Ta2MoGeSi5 (Cm)

Ta2MoGeSi5 was modelled from W3GeSi5 (Cm; itself made from WSi2 by substitution) by replacing 33.3% of the W by Mo in an ordered pattern, then replacing W by Ta.

How was it computed?
The geometry is from PBEsol (VASP, 500 eV cutoff) under symmetry constraints. Values from the machine-learned potential PET-OMat-S follow a separate relaxation.

Computing times, on virtual CPUs of a shared server
Method | k-points | One run
PBEsol (VASP) | 11×11×4 | not given
r2SCAN (GPAW) | 11×11×4 | 3.9 min on 8 CPUs
PET-OMat-S | n/a | under 1 s on 1 CPU
One run is the wall time to compute the 9-atom cell from scratch, at fixed geometry with those k-points, plus any analysis of its bands, orbitals and charges, which differs between methods.

The density of states is a broadened average over interpolated bands, and can be 20% or more from the value at the Fermi level itself.

Where are the atoms?
The crystal is monoclinic (Cm). Its primitive cell in POSCAR format:
Ta2MoGeSi5
1.0
4.3574 -1.6266 0.0351
4.3574 1.6266 0.0351
-3.7202 0 9.0443
Si Ge Mo Ta
5 1 1 2
Direct
0.665 0.665 0.8961
0.6648 0.6648 0.5501
0.3331 0.3331 0.4437
0.6674 0.6674 0.2188
0.3344 0.3344 0.109
0.3327 0.3327 0.7815
0.0023 0.0023 0.0041
0.0003 0.0003 0.6659
0.0001 0.0001 0.331

What is known of its stability?
At 0 K, PET-OMat-S finds no imaginary vibration in a supercell of 36 atoms.

What does the calculation predict?
Property | Method and value
Formation energy (eV/atom) | PBEsol gives −0.480, PET-OMat-S gives −0.370
Volume per atom (Å³) | PBEsol gives 14.29, PET-OMat-S gives 14.64
Bulk modulus (GPa) | PET-OMat-S gives 177
Density of states at E_F (states/eV per atom) | PBEsol gives 0.24

It has no band gap in PBEsol, and the states at the Fermi level are mainly Ta d and Mo d.